Crystal record: W3TiSi2C6 (P31m)

W3TiSi2C6 was built from WSiC2 (P3m1; itself made from SiC by substitution) by replacing 33.3% of the Si by Ti in an ordered pattern.

VASP relaxed the cell in r2SCAN, with PBE PAW potentials (C, Si, Ti_sv, W_sv), a 520 eV cutoff, Gaussian smearing of 0.1 eV. A copy was also relaxed with PBEsol (VASP) and the machine-learned potential MACE-MPA-0.

Computing times, on virtual CPUs of a shared server
Method | k-points | One run
r2SCAN (VASP) | 7×7×6 | not given
r2SCAN (GPAW) | 7×7×6 | 4.6 min on 8 CPUs
PBEsol (VASP) | 7×7×6 | not given
rSCAN (VASP) | 7×7×6 | not given
MACE-MPA-0 | n/a | under 1 s on 1 CPU
One run is the wall time to compute the 12-atom cell from scratch, at fixed geometry with those k-points, plus any analysis of its bands, orbitals and charges, which differs between methods.

The density of states is a broadened average over interpolated bands, and can be 20% or more from the value at the Fermi level itself. The formation energy's elemental references include diamond-cubic C.

Property | Method and value
Formation energy (eV/atom) | r2SCAN gives 0.214, PBEsol gives 0.307, MACE-MPA-0 gives 0.170
Volume per atom (Å³) | r2SCAN gives 12.09, PBEsol gives 11.96, MACE-MPA-0 gives 11.93
Bulk modulus (GPa) | MACE-MPA-0 gives 161
Density of states within 0.4 eV of E_F (states/eV per atom) | r2SCAN gives 0.39, PBEsol gives 0.43

It has no band gap in r2SCAN, and the states at the Fermi level are mainly W d.

At 0 K, MACE-MPA-0 finds no imaginary vibration in a supercell of 24 atoms. In r2SCAN it is unstable against its elements.

The crystal is trigonal (P31m). Its primitive cell in POSCAR format:
W3TiSi2C6
1.0
0 5.5482 0
4.8049 -2.7741 0
0 0 -5.4409
C Ti Si W
6 1 2 3
Direct
0.3333 0 0.1471
0.6667 0.6667 0.1437
0 0.3333 0.1437
0.9641 0.6308 0.6087
0.3333 0.3692 0.6087
0.7026 0 0.6087
0.3333 0 0.5353
0.6667 0.6667 0.4982
0 0.3333 0.4982
0.0016 0.6683 0.9859
0.3333 0.3317 0.9859
0.665 0 0.9859